Relaxed structures: TiS3

The amount of Co in TiS3 was varied, by putting it in place of one Ti atom in cells of 32 and 16 atoms. In each cell the atoms and the lattice relaxed.

Co substituting for Ti in TiS3 (P21/m), 12.5% Co, spin-polarized, relaxed in r2SCAN+rVV10:
32
Lattice="-4.9502 6.8581 -0.017 -4.9502 -6.8581 -0.017 3.8048 0 8.8354" pbc="T T T"
S -8.194 0.456 1.236
S -3.243 -2.171 1.253
S -5.279 0.817 1.497
S -5.279 4.327 1.497
S -3.242 0.966 1.571
S -3.242 4.178 1.571
S -5.059 -2.797 1.816
S -0.109 1.082 1.833
Ti -4.233 -0.821 3.004
Ti -4.38 2.572 3.031
Ti -4.233 5.965 3.004
Co -4.601 -4.286 3.487
S -1.916 -4.286 3.89
S -6.752 -0.866 3.939
S -1.802 -0.848 3.956
S -1.824 2.572 4.049
S -4.293 0.879 4.803
S -4.293 4.265 4.803
S -4.303 -2.542 4.874
S 0.648 0.828 4.891
Ti -1.835 -2.595 5.699
Ti -6.785 0.88 5.682
Ti -1.824 0.832 5.78
Ti -1.824 4.312 5.78
S -2.824 -4.286 7.243
S -0.793 -4.286 7.174
S -2.851 -0.904 7.231
S -0.817 -0.883 7.221
S -5.767 -0.832 7.204
S 2.099 -0.811 7.248
S -0.8 2.572 7.247
S -2.832 2.572 7.293

Co substituting for Ti in TiS3 (P21/m), 12.5% Co, spin-polarized, relaxed in rVV10:
32
Lattice="-4.9688 6.9555 -0.0291 -4.9688 -6.9555 -0.0291 3.8403 0 8.9058" pbc="T T T"
S -3.221 -2.155 1.193
S -8.19 0.416 1.164
S -5.283 0.846 1.474
S -5.283 4.37 1.474
S -3.209 0.992 1.552
S -3.209 4.225 1.552
S -5.018 -2.851 1.835
S -0.049 1.112 1.864
Ti -4.234 -0.821 2.984
Ti -4.365 2.608 3.018
Ti -4.234 6.038 2.984
Co -4.54 -4.347 3.544
S -1.99 -4.347 3.916
S -6.77 -0.876 3.945
S -1.801 -0.863 3.975
S -1.788 2.608 4.076
S -4.316 0.899 4.815
S -4.316 4.317 4.815
S -4.319 -2.566 4.906
S 0.65 0.827 4.936
Ti -1.854 -6.068 5.755
Ti -1.854 -2.626 5.755
Ti -1.833 0.849 5.827
Ti -1.833 4.368 5.827
S -0.79 -4.347 7.218
S -2.847 -4.347 7.331
S -2.883 -0.911 7.286
S -0.822 -0.892 7.295
S -5.791 -0.847 7.266
S 2.086 -0.828 7.315
S -0.795 2.608 7.304
S -2.855 2.608 7.362

Co substituting for Ti in TiS3 (P21/m), 25% Co, spin-polarized, relaxed in r2SCAN+rVV10:
16
Lattice="-5.0432 3.3667 0.0234 5.0531 3.3877 0.1024 1.1084 3.1899 -8.7117" pbc="T T T"
S -2.203 7.062 -7.416
S 0.804 7.548 -7.072
S 0.987 4.35 -6.977
S 2.755 7.127 -6.764
Ti -3.205 5.782 -5.649
Co 1.357 5.964 -5.425
S -0.766 5.898 -4.707
S 4.495 5.891 -4.701
S 1.839 4.281 -3.956
S -3.241 4.121 -3.864
Ti -0.68 4.14 -3.007
Ti 4.367 4.224 -2.944
S -1.688 2.456 -1.513
S 0.354 2.477 -1.515
S -1.751 5.834 -1.492
S 0.289 5.827 -1.481

Co substituting for Ti in TiS3 (P21/m), 25% Co, spin-polarized, relaxed in rVV10:
16
Lattice="-5.0836 3.404 -0.0106 5.0946 3.4256 0.1333 1.0619 3.2305 -8.7627" pbc="T T T"
S -2.224 7.136 -7.512
S 0.799 7.636 -7.144
S 0.985 4.403 -7.032
S 2.78 7.206 -6.823
Ti -3.249 5.837 -5.733
Co 1.346 6.044 -5.467
S -0.802 5.965 -4.741
S 4.509 5.961 -4.696
S 1.818 4.333 -3.981
S -3.297 4.178 -3.909
Ti -0.726 4.187 -3.014
Ti 4.366 4.271 -2.922
S -1.754 2.48 -1.511
S 0.317 2.51 -1.505
S -1.813 5.902 -1.483
S 0.256 5.898 -1.475
